Computed properties of IrCo2Ni (P3m1)

The starting structure is that of IrCo3 (P-6m2), with 1/3 of the Co replaced by Ni in one ordered arrangement.

The geometry is from PBE (VASP, 520 eV cutoff) under symmetry constraints. Single-point runs followed with SCAN (GPAW). Values from the machine-learned potential PET-OMat-S follow a separate relaxation.

Computing times, on virtual CPUs of a shared server
Method | k-points | One run
PBE (VASP) | 17×17×5 | not given
SCAN (GPAW) | 17×17×5 | 5.4 min on 6 CPUs
PET-OMat-S | n/a | under 1 s on 1 CPU
One run is the wall time to compute the 4-atom cell from scratch, at fixed geometry with those k-points, plus any analysis of its bands, orbitals and charges, which differs between methods.

The density of states is a broadened average over interpolated bands, and can be 20% or more from the value at the Fermi level itself. The spins were started parallel, and another order may lie lower.

data_IrCo2Ni
_symmetry_space_group_name_H-M 'P3m1'
_symmetry_Int_Tables_number 156
_cell_length_a 2.615
_cell_length_b 2.615
_cell_length_c 8.192
_cell_angle_alpha 90
_cell_angle_beta 90
_cell_angle_gamma 120
loop_
_atom_site_label
_atom_site_fract_x
_atom_site_fract_y
_atom_site_fract_z
Co1 0.3333 0.6667 0.0027
Co2 0 0 0.2379
Ni1 0 0 0.7622
Ir1 0.3333 0.6667 0.4972

At 0 K, PET-OMat-S finds no imaginary vibration in a supercell of 64 atoms. In PBE it is unstable against its elements.

Property | Method and value
Formation energy (eV/atom) | PBE gives 0.058, PET-OMat-S gives 0.049
Bulk modulus (GPa) | PET-OMat-S gives 218
Density of states within 0.4 eV of E_F (states/eV per atom) | PBE gives 1.23, SCAN gives 0.89